MgZrZn2 (Amm2)

The starting structure is a calculated one from the Alexandria database (agm003183005).

How was it computed?
The DFT code relaxed the cell in PBEsol, with the DFT code's soft PAW datasets, plane waves to 420 eV, Gaussian smearing of 0.1 eV. A copy was also relaxed with the machine-learned potential PET-OMAD-S.

Computing times, on virtual CPUs of a shared AMD EPYC server
Method | k-points | One run
PBEsol | 8×12×12 | 71 s on 1 CPU
r2SCAN | 8×12×12 | 1.9 min on 1 CPU
HSE06 | 7×10×10 | 2.5 min on 4 CPUs
HSEsol | 7×10×10 | 74 s on 4 CPUs
PET-OMAD-S | n/a | under 1 s on 1 CPU
One run is the wall time to compute the 4-atom cell from scratch, at fixed geometry with those k-points, plus any analysis of its bands, orbitals and charges, which differs between methods.

The plasma energy is the unscreened one, from the bands' slopes on the Fermi surface, which was sampled on a fine grid of its own, and not on the k-mesh. It is not the plasmon's energy, which is shifted by transitions between bands. Among metals that have been measured, Drude fits to optical data mostly come within 10% of such values for simple and noble metals. They are up to about 40% lower for transition metals and their compounds, and lower still for strongly correlated ones. The mean over directions is a root mean square. The resistivity is only the part that phonons cause in a perfect, ordered crystal, by the Boltzmann equation with harmonic phonons and no thermal expansion. In tests, half of 74 compounds measured 1.1 to 2 times r2SCAN's value, or 1.2 to 2.1 times PBEsol's, in part from their defects. A quarter measured more, carbides often several times as much, and a few about a third less than was computed. The mean over directions is the inverse of the mean conductivity, and is near a polycrystal's value.

Where are the atoms?
{"space_group": "Amm2 (No. 38)", "abc_angstrom": [4.269, 3.032, 10.864], "angles": [90, 90, 90], "sites": [["Mg", "2a", 0, 0, 0.0005], ["Zn", "2a", 0, 0, 0.727], ["Zn", "2b", 0.5, 0, 0.5937], ["Zr", "2b", 0.5, 0, 0.3291]]}

What does the calculation predict?
Property | PBEsol | PET-OMAD-S
Formation energy (eV/atom) | −0.161 | −0.162
Volume per atom (Å³) | 17.58 | 17.61
Resistivity from phonons at 300 K (mean over directions), in μΩ cm | 42.2 | n/a
Drude plasma energy (mean over directions), in eV | 4.27 | n/a

It has no band gap in PBEsol, and the states at the Fermi level are mainly Zr d. It has none in HSE06 or HSEsol either.

What is known of its stability?
At 0 K, PBEsol finds no imaginary vibration in a supercell of 192 atoms, though r2SCAN in a DFT program finds an imaginary vibration in a supercell of 192 atoms, which may only come from too few k-points.